Relaxed structures: Mg14AlSb

In Mg14AlSb, every Al atom was replaced by Ga, Cd or In. Each began in the structure of Mg14AlSb, and the atoms and the lattice relaxed within its symmetry.

Mg14GaSb (P-6m2), relaxed in PBE (VASP) (doubtful: the k-mesh, or the interpolation on it, may be too coarse):
{"group": "P-6m2", "cell": {"a": 6.395, "c": 10.146}, "sites": [["Ga", "1a", 0, 0, 0], ["Mg", "2i", "2/3", "1/3", 0.2491], ["Mg", "3j", 0.501, 0.002, 0], ["Mg", "3k", 0, 0.5, 0.5], ["Mg", "6n", 0.1681, 0.3362, 0.2435], ["Sb", "1b", 0, 0, 0.5]]}

Mg14CdSb (P-6m2), relaxed in PBE (VASP) (doubtful: the k-mesh, or the interpolation on it, may be too coarse):
{"group": "P-6m2", "cell": {"a": 6.391, "c": 10.283}, "sites": [["Cd", "1a", 0, 0, 0], ["Mg", "2i", "2/3", "1/3", 0.2499], ["Mg", "3j", 0.5006, 0.0012, 0], ["Mg", "3k", 0.5005, 0.0011, 0.5], ["Mg", "6n", 0.1684, 0.3367, 0.2473], ["Sb", "1b", 0, 0, 0.5]]}
